Relaxed structures: TaNb3P4

The Nb and Ta atoms of TaNb3P4 were arranged in different patterns on the sites that they share. All patterns used one cell of 16 atoms with 8 of these sites, and the atoms and the lattice relaxed.

TaNb3P4 (P1), C2 order, relaxed in PBEsol (GPAW):
16
Lattice="2.3416 -5.6604 0.0005 4.6783 0.0014 4.6878 -4.6954 -0.0016 4.6864" pbc="T T T"
Ta 2.342 -5.657 0.001
Nb 1.172 -2.83 1.17
P 2.337 -4.725 2.344
Nb -2.348 -0.005 2.344
Nb 2.339 -0.003 2.345
Nb -1.182 -2.83 3.515
Nb 3.505 -2.829 3.516
P 1.162 -1.895 3.514
Ta 2.333 -5.657 4.688
P -0.01 -4.725 4.688
P 4.677 -4.724 4.689
Nb 1.164 -2.83 5.857
P -1.18 -1.896 5.859
P 3.507 -1.895 5.86
P 2.329 -4.725 7.032
P 1.153 -1.896 8.201

TaNb3P4 (P1), C2 order, relaxed in PBE (SIESTA):
16
Lattice="2.3633 -5.7319 0.0004 4.7217 0.0016 4.7312 -4.7388 -0.0016 4.7297" pbc="T T T"
Ta 2.363 -5.73 0.001
Nb 1.184 -2.866 1.182
P 2.359 -4.785 2.366
Nb 2.361 -0.005 2.367
Nb -1.194 -2.867 3.547
Nb 3.536 -2.865 3.547
P 1.171 -1.916 3.549
Ta 2.355 -5.73 4.732
P -0.01 -4.786 4.731
P 4.72 -4.784 4.732
Nb 1.175 -2.866 5.912
P -1.189 -1.916 5.911
P 3.541 -1.915 5.912
P 2.351 -4.785 7.096
Nb 2.352 -0.005 7.097
P 1.162 -1.916 8.279

TaNb3P4 (Cc), Cc order with 50% unlike pairs, relaxed in PBE (SIESTA):
{"group": "Cc", "cell": {"a": 9.46, "b": 9.461, "c": 6.201, "beta": 112.39}, "sites": [["Nb", "4a", 0.1878, 0.3124, 0.0004], ["Nb", "4a", 0.4368, 0.4378, 0.4989], ["Nb", "4a", 0.437, 0.0626, 0.0002], ["P", "4a", 0.2283, 0.4372, 0.6649], ["P", "4a", 0.2285, 0.0623, 0.1661], ["P", "4a", 0.4787, 0.1877, 0.6658], ["P", "4a", 0.4791, 0.3125, 0.1654], ["Ta", "4a", 0.1873, 0.1875, 0.5001]]}

TaNb3P4 (P1), Cm order, relaxed in PBEsol (GPAW):
16
Lattice="2.3419 -5.6623 0.0002 4.6775 0.0011 4.6867 -4.6954 -0.0012 4.6861" pbc="T T T"
Nb 1.167 -2.829 1.171
P 2.335 -4.726 2.344
Nb 2.336 -0.001 2.343
Nb -1.181 -2.83 3.514
Nb 3.503 -2.829 3.512
P 1.161 -1.897 3.514
Ta 7.016 -5.66 4.687
P -0.012 -4.726 4.687
P 4.672 -4.725 4.685
Nb -0.012 -0.002 4.687
Nb 1.155 -2.83 5.855
P -1.186 -1.898 5.857
P 3.5 -1.893 5.857
Ta 4.668 -5.66 7.03
P 2.324 -4.725 7.028
P 1.152 -1.894 8.2

TaNb3P4 (Cc), Cc order with 38% unlike pairs, relaxed in PBEsol (GPAW):
{"group": "Cc", "cell": {"a": 9.373, "b": 9.374, "c": 6.127, "beta": 112.45}, "sites": [["Nb", "4a", 0.1881, 0.3123, 0.9998], ["Nb", "4a", 0.1883, 0.1874, 0.5005], ["Nb", "4a", 0.4378, 0.4376, 0.4997], ["P", "4a", 0.1463, 0.0625, 0.8348], ["P", "4a", 0.1466, 0.4375, 0.3345], ["P", "4a", 0.3967, 0.1878, 0.3343], ["P", "4a", 0.3969, 0.3126, 0.835], ["Ta", "4a", 0.4375, 0.0623, 0.9994]]}

TaNb3P4 (Cc), Cc order with 38% unlike pairs, relaxed in PBE (SIESTA):
{"group": "Cc", "cell": {"a": 9.461, "b": 9.461, "c": 6.2, "beta": 112.39}, "sites": [["Nb", "4a", 0.1882, 0.3122, 0.0002], ["Nb", "4a", 0.1884, 0.1874, 0.5007], ["Nb", "4a", 0.4379, 0.4376, 0.4999], ["P", "4a", 0.1461, 0.4377, 0.3341], ["P", "4a", 0.1466, 0.0624, 0.8347], ["P", "4a", 0.3968, 0.1873, 0.334], ["P", "4a", 0.3969, 0.3123, 0.835], ["Ta", "4a", 0.4374, 0.0624, 0.9996]]}
